Relaxed structures: VRu2Si

In VRu2Si, one V atom in 8 was replaced by Cr or Mo. All runs used one cell of 32 atoms, in which the atoms and the lattice relaxed.

VRu2Si (P4/mmm), spin-polarized, relaxed in r2SCAN:
{"group": "P4/mmm", "cell": {"a": 4.164, "c": 2.961}, "sites": [["Ru", "2e", 0, 0.5, 0.5], ["Si", "1c", 0.5, 0.5, 0], ["V", "1a", 0, 0, 0]]}

VRu2Si (P4/mmm), spin-polarized, relaxed in r2SCAN+rVV10:
{"group": "P4/mmm", "cell": {"a": 4.15, "c": 2.963}, "sites": [["Ru", "2e", 0, 0.5, 0.5], ["Si", "1c", 0.5, 0.5, 0], ["V", "1a", 0, 0, 0]]}

VRu2Si (P4/mmm), spin-polarized, relaxed in HISS:
{"group": "P4/mmm", "cell": {"a": 4.135, "c": 2.974}, "sites": [["Ru", "2e", 0, 0.5, 0.5], ["Si", "1c", 0.5, 0.5, 0], ["V", "1a", 0, 0, 0]]}

VRu2Si (P4/mmm), spin-polarized, relaxed in HSE06:
{"group": "P4/mmm", "cell": {"a": 4.146, "c": 2.973}, "sites": [["Ru", "2e", 0, 0.5, 0.5], ["Si", "1c", 0.5, 0.5, 0], ["V", "1a", 0, 0, 0]]}

Cr substituting for V in VRu2Si (P4/mmm), 1 in 8, spin-polarized, relaxed in r2SCAN:
{"group": "I4/mmm", "cell": {"a": 8.32, "c": 11.867}, "sites": [["Cr", "2a", 0, 0, 0], ["Ru", "16n", 0, 0.249, 0.3746], ["Ru", "16n", 0, 0.2517, 0.1263], ["Si", "8f", 0.25, 0.25, 0.25], ["Si", "8h", 0.2498, 0.2498, 0], ["V", "2b", 0, 0, 0.5], ["V", "4c", 0, 0.5, 0], ["V", "4d", 0, 0.5, 0.25], ["V", "4e", 0, 0, 0.2471]]}

Cr substituting for V in VRu2Si (P4/mmm), 1 in 8, spin-polarized, relaxed in PBEsol:
{"group": "I4/mmm", "cell": {"a": 8.291, "c": 11.776}, "sites": [["Cr", "2a", 0, 0, 0], ["Ru", "16n", 0, 0.249, 0.3754], ["Ru", "16n", 0, 0.2513, 0.1259], ["Si", "8f", 0.25, 0.25, 0.25], ["Si", "8h", 0.2487, 0.2487, 0], ["V", "2b", 0, 0, 0.5], ["V", "4c", 0, 0.5, 0], ["V", "4d", 0, 0.5, 0.25], ["V", "4e", 0, 0, 0.2483]]}

Cr substituting for V in VRu2Si (P4/mmm), 1 in 8, spin-polarized, relaxed in r2SCAN+rVV10:
{"group": "I4/mmm", "cell": {"a": 8.304, "c": 11.834}, "sites": [["Cr", "2a", 0, 0, 0], ["Ru", "16n", 0, 0.2491, 0.3747], ["Ru", "16n", 0, 0.2516, 0.1263], ["Si", "8f", 0.25, 0.25, 0.25], ["Si", "8h", 0.2497, 0.2497, 0], ["V", "2b", 0, 0, 0.5], ["V", "4c", 0, 0.5, 0], ["V", "4d", 0, 0.5, 0.25], ["V", "4e", 0, 0, 0.2472]]}

Cr substituting for V in VRu2Si (P4/mmm), 1 in 8, spin-polarized, relaxed in HISS:
{"group": "I4/mmm", "cell": {"a": 8.268, "c": 11.874}, "sites": [["Cr", "2a", 0, 0, 0], ["Ru", "16n", 0, 0.249, 0.3747], ["Ru", "16n", 0, 0.2523, 0.1269], ["Si", "8f", 0.25, 0.25, 0.25], ["Si", "8h", 0.2498, 0.2498, 0.5], ["V", "2b", 0, 0, 0.5], ["V", "4c", 0, 0.5, 0], ["V", "4d", 0, 0.5, 0.25], ["V", "4e", 0, 0, 0.2466]]}

Cr substituting for V in VRu2Si (P4/mmm), 1 in 8, spin-polarized, relaxed in HSE06:
{"group": "I4/mmm", "cell": {"a": 8.303, "c": 11.851}, "sites": [["Cr", "2a", 0, 0, 0], ["Ru", "16n", 0, 0.248, 0.374], ["Ru", "16n", 0, 0.2513, 0.1274], ["Si", "8f", 0.25, 0.25, 0.25], ["Si", "8h", 0.2499, 0.2499, 0.5], ["V", "2b", 0, 0, 0.5], ["V", "4c", 0, 0.5, 0], ["V", "4d", 0, 0.5, 0.25], ["V", "4e", 0, 0, 0.2466]]}

Mo substituting for V in VRu2Si (P4/mmm), 1 in 8, spin-polarized, relaxed in r2SCAN (doubtful):
{"group": "I4/mmm", "cell": {"a": 8.349, "c": 11.895}, "sites": [["Mo", "2a", 0, 0, 0], ["Ru", "16n", 0, 0.2486, 0.3749], ["Ru", "16n", 0, 0.2534, 0.1272], ["Si", "8f", 0.25, 0.25, 0.25], ["Si", "8h", 0.2494, 0.2494, 0.5], ["V", "2b", 0, 0, 0.5], ["V", "4c", 0, 0.5, 0], ["V", "4d", 0, 0.5, 0.25], ["V", "4e", 0, 0, 0.2487]]}

Mo substituting for V in VRu2Si (P4/mmm), 1 in 8, spin-polarized, relaxed in PBEsol:
{"group": "I4/mmm", "cell": {"a": 8.328, "c": 11.782}, "sites": [["Mo", "2a", 0, 0, 0], ["Ru", "16n", 0, 0.2485, 0.3749], ["Ru", "16n", 0, 0.2546, 0.1264], ["Si", "8f", 0.25, 0.25, 0.25], ["Si", "8h", 0.2484, 0.2484, 0.5], ["V", "2b", 0, 0, 0.5], ["V", "4c", 0, 0.5, 0], ["V", "4d", 0, 0.5, 0.25], ["V", "4e", 0, 0, 0.2462]]}

Mo substituting for V in VRu2Si (P4/mmm), 1 in 8, spin-polarized, relaxed in r2SCAN+rVV10 (doubtful):
{"group": "I4/mmm", "cell": {"a": 8.33, "c": 11.884}, "sites": [["Mo", "2a", 0, 0, 0], ["Ru", "16n", 0, 0.2504, 0.3743], ["Ru", "16n", 0, 0.2522, 0.1264], ["Si", "8f", 0.25, 0.25, 0.25], ["Si", "8h", 0.2471, 0.2471, 0.5], ["V", "2b", 0, 0, 0.5], ["V", "4c", 0, 0.5, 0], ["V", "4d", 0, 0.5, 0.25], ["V", "4e", 0, 0, 0.2506]]}
